Computed properties of Al6B2N2AsP5 (P1)

This crystal was derived from Al3BNP3 (Cm; itself made from AlP by substitution) by replacing 16.7% of the P by As in an ordered pattern.

The geometry is from r2SCAN (VASP, 520 eV cutoff). Single-point runs followed with the hybrid HSE06 (VASP). Values from PBEsol (VASP) follow a separate relaxation.

Computing times, on virtual CPUs of a shared Intel Xeon server
Method | k-points | One run
r2SCAN (VASP) | 5×5×5 | 3.5 min on 8 CPUs
PBEsol (VASP) | 5×5×5 | 3.8 min on 4 CPUs
HSE06 (VASP) | 6×6×6 | 73 min on 16 CPUs
One run is the wall time to compute the 16-atom cell from scratch, at fixed geometry with those k-points, plus any analysis of its bands, orbitals and charges, which differs between methods. HSE06 (VASP) takes its exact exchange from every second k-point along each axis.

The formation energy's elemental references include orthorhombic P.

The crystal is triclinic (P1). Its primitive cell in extended XYZ format, in Å:
16
Lattice="-0.9206 5.7805 1.7642 0.0004 0.0002 7.0566 6.2096 0.0006 3.5286" pbc="T T T"
B 2.743 0.069 5.244
B 2.748 0.072 1.813
N 1.252 0.664 5.284
N 1.252 0.667 1.773
Al 0.314 0.107 7.051
Al 0.329 0.106 3.534
Al 4.129 3.021 7.058
Al 4.101 2.944 3.527
Al 1.24 2.583 5.292
Al 1.241 2.596 1.765
As 3.926 0.626 7.056
P 3.855 0.614 3.529
P 5.384 3.591 5.275
P 5.389 3.585 8.839
P 2.035 3.833 7.049
P 2.032 3.831 3.536

At 0 K, the machine-learned potential PET-OMat-S finds no imaginary vibration in a supercell of 32 atoms. Its r2SCAN energy of mixing from Al3BNP3 and Al3BNAs3 in the Cm structure is −20 meV/atom.

Property | Method and value
Band gap (eV) | r2SCAN gives 0.52, HSE06 gives 0.90, PBEsol gives 0.03
Formation energy (eV/atom) | r2SCAN gives −0.519, PBEsol gives −0.417
Volume per atom (Å³) | r2SCAN gives 15.83, PBEsol gives 15.75
Harmonic-mean electron mass (m_e) | r2SCAN gives 0.240

In r2SCAN the gap is direct in this ordered cell; the valence edge is mainly P p.